Crystal record: Ta3TiV2N6 (P-6)

This crystal was built from Ta3NbV2N6 (P-6; itself made from TaN by substitution) by replacing Nb by Ti.

How was it computed?
The geometry is from r2SCAN (our DFT code, 500 eV cutoff) under symmetry constraints. Values from the hybrid HSE06 (our DFT code) and PBEsol (our DFT code) follow a separate relaxation.

Computing times, on virtual CPUs of a shared AMD EPYC server
Method | k-points | One run
r2SCAN (our DFT code) | 7×7×5 | 30 s on 1 CPU
PBEsol (our DFT code) | 7×7×5 | 23 s on 1 CPU
SCAN+rVV10 (VASP) | 7×7×5 | not given
r2SCAN+SOC (our DFT code) | 7×7×5 | 82 s on 1 CPU
HSE06 (our DFT code) | 7×7×5 | 51 s on 4 CPUs
PBEsol+DMFT (w2dynamics) | 8×8×6 | not given
One run is the wall time to compute the 12-atom cell from scratch, at fixed geometry with those k-points, plus any analysis of its bands, orbitals and charges, which differs between methods. DMFT's k-points and times are for primitive cells, which can have fewer atoms, and one run covers its bands and all the iterations of its loop.

The resistivity is only the part that phonons cause in a perfect, ordered crystal, by the Boltzmann equation with harmonic phonons and no thermal expansion. In tests, half of 74 compounds measured 1.1 to 2 times r2SCAN's value, or 1.2 to 2.1 times PBEsol's, in part from their defects. A quarter measured more, carbides often several times as much, and a few about a third less than was computed. Spin-orbit coupling is left out, and can matter with Ta: in tests with Ta, W, Re, Ir and Pt, leaving it out put the resistivity 4 to 36% low. The mean over directions is the inverse of the mean conductivity, and is near a polycrystal's value. HSE06 tends to make a metal's bands too wide and its moments too large, so a GGA is often nearer to measurement.

What does the calculation predict?
Property | r2SCAN | HSE06 | PBEsol
Formation energy (eV/atom) | −1.322 | −1.248 | −1.314
Volume per atom (Å³) | 10.44 | 10.28 | 10.26
Resistivity from phonons at 300 K (mean over directions), in μΩ cm | 25.8 | n/a | 21.8
Bulk modulus (GPa) | n/a | n/a | 295

It has no band gap in r2SCAN, and the states at the Fermi level are mainly V d and Ta d. It has none in HSE06 either. Dynamical mean-field theory (PBEsol+DMFT in w2dynamics; U = 4.6 eV and J = 0.57 eV on Ti d; U = 5.8 eV and J = 0.64 eV on V d; a static U of 6 eV on N p) describes the paramagnet at 600 K. Such results depend on U and J, and some true Mott insulators stay metals. The paramagnet is a Fermi liquid. It has a mass enhancement of 1.1 and no large unscreened d moment.

What is known of its stability?
At 0 K, r2SCAN finds no imaginary vibration in a supercell of 96 atoms.

Where are the atoms?
Hexagonal, P-6 (No. 174), with a = 5.082 Å, c = 5.602 Å
N 6l (0.0656, 0.3402, 0.249)
V 1c (1/3, 2/3, 0), 1d (1/3, 2/3, 1/2)
Ti 1a (0, 0, 0)
Ta 2i (2/3, 1/3, 0.250), 1b (0, 0, 1/2)